KTaO2S (P4mm)

This crystal was modelled from KNbO2S (P4mm; itself made from KNbO3 by substitution) by replacing Nb by Ta.

We optimised the atoms and lattice with plane-wave PBE in Quantum ESPRESSO, keeping the symmetry. We then ran the hybrid HSE06@PBE (GPAW) and LAK (VASP) on the result. For comparison we relaxed it with the machine-learned potential PET-OMat-S.

Computing times, on virtual CPUs of a shared server
Method | k-points | One run
PBE (Quantum ESPRESSO) | 9×9×6 | 3 min on 2 CPUs
LAK (VASP) | 9×9×6 | not given
HSE06@PBE (GPAW) | 5×5×3 | not given
PET-OMat-S | n/a | under 1 s on 1 CPU
One run is the wall time to compute the 5-atom cell from scratch, at fixed geometry with those k-points, plus any analysis of its bands, orbitals and charges, which differs between methods.

The formation energy's elemental references include the S8 molecule.

The crystal is tetragonal (P4mm). Its primitive cell in fractional coordinates:
a, b, c = 3.84, 3.84, 6.394 Å; α, β, γ = 90°, 90°, 90°
O 0 0.5 0.0495
O 0.5 0 0.0495
S 0 0 0.6197
K 0.5 0.5 0.3757
Ta 0 0 0.9707

K has 4 O at 2.84 and 4 S at 3.13 Å; Ta has 4 O at 1.99 and 1 S at 2.24 Å.

Band gap (eV): PBE gives 2.29, HSE06@PBE gives 3.56, LAK gives 2.89
Formation energy (eV/atom): PBE gives −2.100
Volume per atom (Å³): PBE gives 18.86, PET-OMat-S gives 18.91
Bulk modulus (GPa): PET-OMat-S gives 66

In PBE the gap is indirect; the valence edge is mainly S p; the conduction edge is mainly Ta d.

At 0 K, PET-OMat-S finds no imaginary vibration in a supercell of 40 atoms.